Relaxed structures: Co2Pt3Si10

Biaxial strain was applied to Co2Pt3Si10 in the (001) plane. Positive strain is tensile. The atoms and the rest of the lattice relaxed, so that the only stress is the imposed one.

Co2Pt3Si10 (I4/mmm), -2.4% biaxial strain in the (001) plane, relaxed in r2SCAN (VASP):
{"group": "I4/mmm", "cell": {"a": 3.767, "c": 29.978}, "sites": [["Co", "4e", 0, 0, 0.0984], ["Pt", "2b", 0, 0, 0.5], ["Pt", "4e", 0, 0, 0.3039], ["Si", "4d", 0, 0.5, 0.25], ["Si", "8g", 0, 0.5, 0.0541], ["Si", "8g", 0, 0.5, 0.1421]]}

Co2Pt3Si10 (I4/mmm), -2.4% biaxial strain in the (001) plane, relaxed in PBEsol (VASP):
{"group": "I4/mmm", "cell": {"a": 3.768, "c": 29.92}, "sites": [["Co", "4e", 0, 0, 0.0985], ["Pt", "2b", 0, 0, 0.5], ["Pt", "4e", 0, 0, 0.3037], ["Si", "4d", 0, 0.5, 0.25], ["Si", "8g", 0, 0.5, 0.054], ["Si", "8g", 0, 0.5, 0.1423]]}

Co2Pt3Si10 (I4/mmm), -1.2% biaxial strain in the (001) plane, relaxed in r2SCAN (VASP):
{"group": "I4/mmm", "cell": {"a": 3.814, "c": 29.512}, "sites": [["Co", "4e", 0, 0, 0.0985], ["Pt", "2b", 0, 0, 0.5], ["Pt", "4e", 0, 0, 0.3037], ["Si", "4d", 0, 0.5, 0.25], ["Si", "8g", 0, 0.5, 0.0539], ["Si", "8g", 0, 0.5, 0.1422]]}

Co2Pt3Si10 (I4/mmm), -1.2% biaxial strain in the (001) plane, relaxed in PBEsol (VASP):
{"group": "I4/mmm", "cell": {"a": 3.814, "c": 29.47}, "sites": [["Co", "4e", 0, 0, 0.0986], ["Pt", "2b", 0, 0, 0.5], ["Pt", "4e", 0, 0, 0.3036], ["Si", "4d", 0, 0.5, 0.25], ["Si", "8g", 0, 0.5, 0.0539], ["Si", "8g", 0, 0.5, 0.1424]]}

Co2Pt3Si10 (I4/mmm), +1.2% biaxial strain in the (001) plane, relaxed in r2SCAN (VASP):
{"group": "I4/mmm", "cell": {"a": 3.906, "c": 28.638}, "sites": [["Co", "4e", 0, 0, 0.0986], ["Pt", "2b", 0, 0, 0.5], ["Pt", "4e", 0, 0, 0.3033], ["Si", "4d", 0, 0.5, 0.25], ["Si", "8g", 0, 0.5, 0.0536], ["Si", "8g", 0, 0.5, 0.1427]]}

Co2Pt3Si10 (I4/mmm), +1.2% biaxial strain in the (001) plane, relaxed in PBEsol (VASP):
{"group": "I4/mmm", "cell": {"a": 3.907, "c": 28.594}, "sites": [["Co", "4e", 0, 0, 0.0987], ["Pt", "2b", 0, 0, 0.5], ["Pt", "4e", 0, 0, 0.3033], ["Si", "4d", 0, 0.5, 0.25], ["Si", "8g", 0, 0.5, 0.0535], ["Si", "8g", 0, 0.5, 0.1429]]}

Co2Pt3Si10 (I4/mmm), +2.4% biaxial strain in the (001) plane, relaxed in r2SCAN (VASP):
{"group": "I4/mmm", "cell": {"a": 3.953, "c": 28.211}, "sites": [["Co", "4e", 0, 0, 0.0987], ["Pt", "2b", 0, 0, 0.5], ["Pt", "4e", 0, 0, 0.3031], ["Si", "4d", 0, 0.5, 0.25], ["Si", "8g", 0, 0.5, 0.0534], ["Si", "8g", 0, 0.5, 0.1431]]}

Co2Pt3Si10 (I4/mmm), +2.4% biaxial strain in the (001) plane, relaxed in PBEsol (VASP):
{"group": "I4/mmm", "cell": {"a": 3.953, "c": 28.157}, "sites": [["Co", "4e", 0, 0, 0.0987], ["Pt", "2b", 0, 0, 0.5], ["Pt", "4e", 0, 0, 0.303], ["Si", "4d", 0, 0.5, 0.25], ["Si", "8g", 0, 0.5, 0.0533], ["Si", "8g", 0, 0.5, 0.1432]]}

Co2Pt3Si10 (I4/mmm), +2.4% biaxial strain in the (001) plane, other dimensions held, relaxed in r2SCAN (VASP):
{"group": "I4/mmm", "cell": {"a": 3.953, "c": 29.061}, "sites": [["Co", "4e", 0, 0, 0.0987], ["Pt", "2b", 0, 0, 0.5], ["Pt", "4e", 0, 0, 0.3033], ["Si", "4d", 0, 0.5, 0.25], ["Si", "8g", 0, 0.5, 0.0536], ["Si", "8g", 0, 0.5, 0.1428]]}

Co2Pt3Si10 (I4/mmm), +2.4% biaxial strain in the (001) plane, other dimensions held, relaxed in PBEsol (VASP):
{"group": "I4/mmm", "cell": {"a": 3.953, "c": 29.027}, "sites": [["Co", "4e", 0, 0, 0.0987], ["Pt", "2b", 0, 0, 0.5], ["Pt", "4e", 0, 0, 0.3032], ["Si", "4d", 0, 0.5, 0.25], ["Si", "8g", 0, 0.5, 0.0535], ["Si", "8g", 0, 0.5, 0.143]]}
